Hexagonal TaNb5C6 from first principles

This crystal was derived from TaNb5N6 (P-6m2; itself made from NbN by substitution) by replacing N by C.

Structure relaxed by r2SCAN in the program VASP. Relaxed separately: PBEsol (VASP) and the machine-learned potential PET-OMAD-S.

Computing times, on virtual CPUs of a shared Intel Xeon server
Method | k-points | One run
r2SCAN (VASP) | 12×12×2 | not given
r2SCAN (GPAW) | 12×12×2 | 6.5 min on 8 CPUs
PBEsol (VASP) | 12×12×2 | not given
PET-OMAD-S | n/a | under 1 s on 1 CPU
One run is the wall time to compute the 12-atom cell from scratch, at fixed geometry with those k-points, plus any analysis of its bands, orbitals and charges, which differs between methods.

The formation energy's elemental references include diamond-cubic C. The density of states is a broadened average over interpolated bands, and can be 20% or more from the value at the Fermi level itself.

Formation energy (eV/atom): r2SCAN gives −0.268, PBEsol gives −0.219, PET-OMAD-S gives −0.254
Volume per atom (Å³): r2SCAN gives 11.59, PBEsol gives 11.34, PET-OMAD-S gives 11.33
Bulk modulus (GPa): PET-OMAD-S gives 262
Density of states within 0.4 eV of E_F (states/eV per atom): r2SCAN gives 0.71, PBEsol gives 0.74

It has no band gap in r2SCAN, and the states at the Fermi level are mainly Nb d.

At 0 K, PET-OMAD-S finds no imaginary vibration in a supercell of 48 atoms.

data_TaNb5C6
_symmetry_space_group_name_H-M 'P-6m2'
_symmetry_Int_Tables_number 187
_cell_length_a 3.056
_cell_length_b 3.056
_cell_length_c 17.191
_cell_angle_alpha 90
_cell_angle_beta 90
_cell_angle_gamma 120
loop_
_atom_site_label
_atom_site_fract_x
_atom_site_fract_y
_atom_site_fract_z
C1 0.3333 0.6667 0.4167
C2 0.3333 0.6667 0.2499
C3 0.3333 0.6667 0.0827
Nb1 0.6667 0.3333 0.3334
Nb2 0.6667 0.3333 0.1668
Nb3 0.6667 0.3333 0.5
Ta1 0.6667 0.3333 0